Relaxed structures: K3TaNb2O9

One point defect at a time was put into K3TaNb2O9: O vacancy (site 3 of 6); O vacancy (site 5 of 6); Nb vacancy (site 1 of 2). The perfect cell has 30 atoms. Its lattice was held, and the atoms relaxed.

K3TaNb2O9 (P4mm), relaxed in PBE (VASP):
{"group": "P4mm", "cell": {"a": 4.006, "c": 12.415}, "sites": [["K", "1a", 0, 0, 0.1678], ["K", "1a", 0, 0, 0.4997], ["K", "1a", 0, 0, 0.8328], ["Nb", "1b", 0.5, 0.5, 0.3391], ["Nb", "1b", 0.5, 0.5, 0.6724], ["O", "1b", 0.5, 0.5, 0.1558], ["O", "1b", 0.5, 0.5, 0.489], ["O", "1b", 0.5, 0.5, 0.8224], ["O", "2c", 0, 0.5, 0.3257], ["O", "2c", 0, 0.5, 0.6587], ["O", "2c", 0, 0.5, 0.991], ["Ta", "1b", 0.5, 0.5, 0.0049]]}

A neutral O vacancy (site 3 of 6) in K3TaNb2O9 (P4mm), 30-atom cell, spin-polarized, relaxed in PBE (VASP):
29
Lattice="-4.0061 4.0061 0 -4.0061 -4.0061 0 4.0061 0 12.4153" pbc="T T T"
Ta -4.002 0 0.07
Ta -0.005 0 0.07
O -4.008 0 1.95
O 0.002 0 1.95
K -2.003 -2 2.092
K -2.003 2 2.092
O -4.006 -2.003 4.06
O -6.009 0 4.056
O -2.003 0 4.121
O -4.006 2.003 4.06
Nb -4.014 0 4.211
Nb 0.008 0 4.211
K -2.003 -2.001 6.141
O -4.068 0 6.113
O 0.062 0 6.113
K -2.003 2.001 6.141
O -2.003 0 8.093
O 0 -2.003 8.172
O 0 2.003 8.172
Nb -3.909 0 8.307
Nb -0.097 0 8.307
O -4.087 0 10.173
O 0.081 0 10.173
K -2.003 -1.998 10.384
K -2.003 1.998 10.384
O 0 -2.003 12.307
O -2.003 0 12.282
O 2.003 0 12.333
O 0 2.003 12.307

A neutral O vacancy (site 5 of 6) in K3TaNb2O9 (P4mm), 30-atom cell, spin-polarized, relaxed in PBE (VASP):
29
Lattice="-4.0061 4.0061 0 -4.0061 -4.0061 0 4.0061 0 12.4153" pbc="T T T"
O -3.924 0 1.864
O -0.082 0 1.864
K -2.003 -2.006 2.126
K -2.003 2.006 2.126
O -6.009 0 4.039
O -4.006 -2.003 4.068
O -2.003 0 4.087
O -4.006 2.003 4.068
Nb -4.001 0 4.216
Nb -0.005 0 4.216
O -4.007 0 6.112
O 0.001 0 6.112
K -2.003 -2.002 6.212
K -2.003 2.002 6.212
O 0 -2.003 8.226
O 2.003 0 8.206
O 0 2.003 8.226
Nb -4.014 0 8.307
O -2.003 0 8.269
Nb 0.007 0 8.307
K -2.003 -2.004 10.236
K -2.003 2.004 10.236
O -4.075 0 10.291
O 0.069 0 10.291
O -2.003 0 12.245
O 0 -2.003 12.307
O 0 2.003 12.307
Ta -3.926 0 12.389
Ta -0.081 0 12.389

A neutral Nb vacancy (site 1 of 2) in K3TaNb2O9 (P4mm), 30-atom cell, spin-polarized, relaxed in PBE (VASP):
29
Lattice="-4.0061 4.0061 0 -4.0061 -4.0061 0 4.0061 0 12.4153" pbc="T T T"
O 0 0 1.815
O -4.006 0 1.967
K -2.003 -2.003 2.121
K -2.003 2.003 2.121
Nb -4.006 0 4.004
O -4.006 -1.906 4.075
O -5.912 0 4.075
O -2.1 0 4.075
O -4.006 1.906 4.075
K -2.003 -2.003 6.004
K -2.003 2.003 6.004
O -4.006 0 6.236
O 0 0 6.357
Nb -4.006 0 8.125
Nb 0 0 8.128
O 0 -2.017 8.298
O -2.017 0 8.298
O 2.017 0 8.298
O 0 2.017 8.298
K -2.003 -2.003 10.241
K -2.003 2.003 10.241
O -4.006 0 10.295
O 0 0 10.432
Ta -4.006 0 12.231
O 0 -2.009 12.366
O -2.009 0 12.366
Ta 0 0 12.367
O 2.009 0 12.366
O 0 2.009 12.366
